Relaxed structures: BaZnO2

In BaZnO2, every Ba atom was replaced by Ca or Sr. Each began in the structure of BaZnO2, and the atoms and the lattice relaxed within its symmetry.

BaZnO2 (Cmcm), relaxed in r2SCAN+rVV10 (our DFT code):
{"group": "Cmcm", "cell": {"a": 3.464, "b": 11.944, "c": 5.909}, "sites": [["Ba", "4c", 0, 0.3728, 0.75], ["O", "4a", 0, 0, 0], ["O", "4c", 0, 0.3084, 0.25], ["Zn", "4c", 0, 0.1078, 0.75]]}

CaZnO2 (Cmcm), relaxed in HSE06 (our DFT code):
{"group": "Cmcm", "cell": {"a": 3.189, "b": 10.935, "c": 5.711}, "sites": [["Ca", "4c", 0, 0.389, 0.25], ["O", "4a", 0, 0, 0], ["O", "4c", 0, 0.2709, 0.75], ["Zn", "4c", 0, 0.1273, 0.25]]}

CaZnO2 (Cmcm), relaxed in PBEsol (our DFT code):
{"group": "Cmcm", "cell": {"a": 3.174, "b": 10.875, "c": 5.655}, "sites": [["Ca", "4c", 0, 0.39, 0.75], ["O", "4a", 0, 0, 0], ["O", "4c", 0, 0.2694, 0.25], ["Zn", "4c", 0, 0.1284, 0.75]]}

CaZnO2 (Cmcm), relaxed in r2SCAN+rVV10 (our DFT code):
{"group": "Cmcm", "cell": {"a": 3.18, "b": 10.887, "c": 5.639}, "sites": [["Ca", "4c", 0, 0.3892, 0.75], ["O", "4a", 0, 0, 0], ["O", "4c", 0, 0.2707, 0.25], ["Zn", "4c", 0, 0.1277, 0.75]]}

CaZnO2 (Cmcm), relaxed in LDA (SIESTA):
{"group": "Cmcm", "cell": {"a": 3.145, "b": 10.798, "c": 5.549}, "sites": [["Ca", "4c", 0, 0.3907, 0.75], ["O", "4a", 0, 0, 0], ["O", "4c", 0, 0.2682, 0.25], ["Zn", "4c", 0, 0.1294, 0.75]]}

SrZnO2 (Cmcm), relaxed in r2SCAN+rVV10 (our DFT code):
{"group": "Cmcm", "cell": {"a": 3.336, "b": 11.359, "c": 5.745}, "sites": [["O", "4a", 0, 0, 0], ["O", "4c", 0, 0.2906, 0.25], ["Sr", "4c", 0, 0.3801, 0.75], ["Zn", "4c", 0, 0.1177, 0.75]]}

SrZnO2 (Cmcm), relaxed in LDA (SIESTA):
{"group": "Cmcm", "cell": {"a": 3.298, "b": 11.264, "c": 5.671}, "sites": [["O", "4a", 0, 0, 0], ["O", "4c", 0, 0.2889, 0.25], ["Sr", "4c", 0, 0.381, 0.75], ["Zn", "4c", 0, 0.1186, 0.75]]}

SrZnO2 (Cmcm), held on the lattice of BaZnO2, relaxed in HSE06 (our DFT code):
{"group": "Cmcm", "cell": {"a": 3.474, "b": 11.974, "c": 5.966}, "sites": [["O", "4a", 0, 0, 0], ["O", "4c", 0, 0.2975, 0.25], ["Sr", "4c", 0, 0.3789, 0.75], ["Zn", "4c", 0, 0.1133, 0.75]]}

SrZnO2 (Cmcm), held on the lattice of BaZnO2, relaxed in PBEsol (our DFT code):
{"group": "Cmcm", "cell": {"a": 3.45, "b": 11.885, "c": 5.907}, "sites": [["O", "4a", 0, 0, 0], ["O", "4c", 0, 0.2959, 0.25], ["Sr", "4c", 0, 0.3793, 0.75], ["Zn", "4c", 0, 0.1145, 0.75]]}

SrZnO2 (Cmcm), held on the lattice of BaZnO2, relaxed in r2SCAN+rVV10 (our DFT code):
{"group": "Cmcm", "cell": {"a": 3.464, "b": 11.944, "c": 5.91}, "sites": [["O", "4a", 0, 0, 0], ["O", "4c", 0, 0.2976, 0.25], ["Sr", "4c", 0, 0.3784, 0.75], ["Zn", "4c", 0, 0.1134, 0.75]]}

SrZnO2 (Cmcm), held on the lattice of BaZnO2, relaxed in LDA (SIESTA):
{"group": "Cmcm", "cell": {"a": 3.424, "b": 11.838, "c": 5.829}, "sites": [["O", "4a", 0, 0, 0], ["O", "4c", 0, 0.296, 0.25], ["Sr", "4c", 0, 0.3798, 0.75], ["Zn", "4c", 0, 0.1147, 0.75]]}
